Tetragonal Y2CoCu from first principles

This crystal was built from Y2RuNi (P4/mmm) by replacing Ru by Co, then replacing Ni by Cu.

Method
r2SCAN: meta-GGA DFT (our DFT code), gave the structure
HSE06: hybrid DFT (our DFT code), relaxed for itself
PBEsol: plane-wave DFT (our DFT code), relaxed for itself
SevenNet-l3i5: machine-learned potential, relaxed for itself

Computing times, on virtual CPUs of a shared AMD EPYC server
Method | k-points | One run
r2SCAN (our DFT code) | 11×11×5 | 59 s on 1 CPU
PBEsol (our DFT code) | 11×11×5 | 50 s on 1 CPU
r2SCAN+SOC (VASP) | 11×11×5 | not given
rSCAN (VASP) | 11×11×5 | not given
v2-sregTM (VASP) | 11×11×5 | not given
HSE06 (our DFT code) | 9×9×4 | 2.3 min on 4 CPUs
SevenNet-l3i5 | n/a | under 1 s on 1 CPU
PBEsol+DMFT (w2dynamics) | 14×14×8 | not given
One run is the wall time to compute the 4-atom cell from scratch, at fixed geometry with those k-points, plus any analysis of its bands, orbitals and charges, which differs between methods. DMFT's k-points and times are for primitive cells, which can have fewer atoms, and one run covers its bands and all the iterations of its loop.

r2SCAN tends to overstate a metal's moments. HSE06 tends to make a metal's bands too wide and its moments too large, so a GGA is often nearer to measurement. The density of states is a broadened average over interpolated bands, and can be 20% or more from the value at the Fermi level itself. Bulk Y2CoCu was computed with parallel spins. At its relaxed geometry under PBEsol, one antiparallel start ends about 15 meV per magnetic atom lower, so the moment, gap and stability given are not the ground state's. That test may not hold for r2SCAN, which finds much larger moments.

Structure
The crystal is tetragonal (P4/mmm). Its primitive cell in extended XYZ format, in Å:
4
Lattice="3.4411 0 0 0 3.4411 0 0 0 6.8251" pbc="T T T"
Cu 1.721 1.721 0
Y 0 0 1.759
Y 0 0 5.067
Co 1.721 1.721 3.413

Properties
Property | r2SCAN | HSE06 | PBEsol | SevenNet-l3i5
Formation energy (eV/atom) | −0.191 | n/a | −0.164 | −0.206
Spin moment per atom (μB) | 0.18 | 0.34 | 0.13 | n/a
Volume per atom (Å³) | 20.20 | n/a | 19.01 | 20.04
Bulk modulus (GPa) | 74 | n/a | 83 | 82
Density of states at E_F (states/eV per atom) | 0.63 | 0.51 | 0.76 | n/a
Shear modulus (GPa) | 40 | n/a | 36 | 14
Debye temperature from elasticity (K) | 310 | n/a | 293 | 188
Highest phonon at Γ (cm⁻¹) | n/a | n/a | 192 | 171

It has no band gap in r2SCAN. It has none in HSE06 either. Dynamical mean-field theory (PBEsol+DMFT in w2dynamics; U = 7.3 eV and J = 0.88 eV on Co d) describes the paramagnet at 600 K. Such results depend on U and J. The paramagnet is a Fermi liquid. It has a mass enhancement of 1.7 and no large unscreened d moment.

Stability
At 0 K, PBEsol finds no imaginary vibration at the zone centre.